Crystal record: NaIrS2 (R-3m)

This crystal was built from AgIrS2 (R-3m) by replacing Ag by Na.

We optimised the atoms and lattice with plane-wave r2SCAN in VASP, keeping the symmetry. We then ran the hybrid HSE06 (VASP) on the result. For comparison we relaxed it with PBEsol (Quantum ESPRESSO).

Computing times, on virtual CPUs of a shared Intel Xeon server
Method | k-points | One run
r2SCAN (VASP) | 12×12×12 | not given
PBEsol (Quantum ESPRESSO) | 12×12×12 | 2.1 min on 4 CPUs
LMBJ (VASP) | 12×12×12 | not given
LC-ωPBE (VASP) | 4×4×4 | not given
HSE06 (VASP) | 7×7×7 | not given
One run is the wall time to compute the 4-atom cell from scratch, at fixed geometry with those k-points, plus any analysis of its bands, orbitals and charges, which differs between methods. Semilocal runs correct the energies, forces and stresses of LC-ωPBE (VASP) for a coarse k-mesh, and a single run's time leaves them out.

A machine-learned potential finds that this structure, once disturbed, distorts and gains at least 168 meV per atom. Spin-orbit coupling is left out of the properties listed below, though the crystal holds Ir. The formation energy's elemental references include the S8 molecule.

Property | Method and value
Band gap (eV) | r2SCAN gives 0.69, HSE06 gives 1.36, PBEsol gives 0.38
Formation energy (eV/atom) | r2SCAN gives −0.615, PBEsol gives −0.533
Volume per atom (Å³) | r2SCAN gives 21.58, PBEsol gives 21.25
Harmonic-mean electron mass (m_e) | r2SCAN gives 0.323

In r2SCAN the gap is indirect; the valence edge is mainly Ir d and S p; the conduction edge is mainly Ir d. LC-ωPBE typically makes a semiconductor's gap 4.5 eV too wide. The hybrid LC-ωPBE in the program VASP disagrees on the band gap, giving 5.98 eV. LMBJ in the program VASP disagrees on the band gap, giving 1.90 eV.

At 0 K, the machine-learned potential MACE-MPA-0 finds it unstable against strain.

The crystal is trigonal (R-3m). Its primitive cell in JSON:
{"lattice_angstrom": [[3.6339, 0.0, 0.0], [-1.817, -3.1471, 0.0], [0.0, 2.098, -7.5466]], "species": ["S", "S", "Na", "Ir"], "fractional": [[0.8844, 0.7688, 0.6533], [0.1156, 0.2312, 0.3467], [0.0, 0.0, 0.0], [0.5, 0.0, 0.5]]}